Tetragonal NaBeAs from first principles

The starting structure is a calculated one from the Alexandria database (agm002138673).

Method
r2SCAN: meta-GGA DFT (VASP), gave the structure
HSE06: hybrid DFT (VASP), relaxed for itself
PBEsol: plane-wave DFT (VASP), relaxed for itself

Computing times, on virtual CPUs of a shared AMD EPYC server
Method | k-points | One run
r2SCAN (VASP) | 7×7×4 | not given
PBEsol (VASP) | 7×7×4 | not given
r2SCAN+D3(BJ) (GPAW) | 7×7×4 | 2.3 min on 2 CPUs
mBEEF (VASP) | 7×7×4 | not given
HSE06 (VASP) | 4×4×3 | not given
r2SCANh (VASP) | 4×4×3 | not given
One run is the wall time to compute the 6-atom cell from scratch, at fixed geometry with those k-points, plus any analysis of its bands, orbitals and charges, which differs between methods. Semilocal runs correct the energies, forces and stresses of HSE06 (VASP) and r2SCANh (VASP) for a coarse k-mesh, and a single run's time leaves them out.

For the thermal conductivity, force constants were fitted to randomly displaced supercells, with k-meshes of their own, for the phonons' Boltzmann equation with three-phonon, four-phonon and isotope scattering. The crystal is perfect, ordered and at its 0 K volume, and conduction and scattering by electrons are left out. With r2SCAN or PBEsol, half of about 90 measured crystals came within a fifth and nine in ten within a factor of 2, not counting the softest and most anharmonic, for which no value is given. Where no program gave Born charges under r2SCAN, PBEsol's were used, which in eleven tests changed a value by up to 4%. A learned potential lacks long-range dipole forces, and is typically 10 to 25% from DFT. The HSE06 k-mesh is coarse, which can put its gap about 0.05 eV off.

Structure
{"space_group": "P4/nmm (No. 129, origin choice 1)", "abc_angstrom": [3.889, 3.889, 6.825], "angles": [90, 90, 90], "sites": [["Be", "2a", 0, 0, 0], ["Na", "2c", 0.5, 0, 0.3498], ["As", "2c", 0, 0.5, 0.1948]]}

Properties
Property | r2SCAN | HSE06 | PBEsol
Band gap (eV) | 1.80 | 1.97 | 1.28
Formation energy (eV/atom) | −0.517 | −0.480 | −0.381
Volume per atom (Å³) | 17.21 | 17.17 | 17.08
Mean lattice thermal conductivity at 300 K (W/(m K)) | 8.68 | n/a | 8.41

In r2SCAN the gap is nearly direct; the valence edge is mainly As p.

Experiment
A sample of this composition has been made, with a cell that fits P63/mmc (Tiburtius et al., 1977).

Stability
At 0 K, PBEsol finds no imaginary vibration at the zone centre.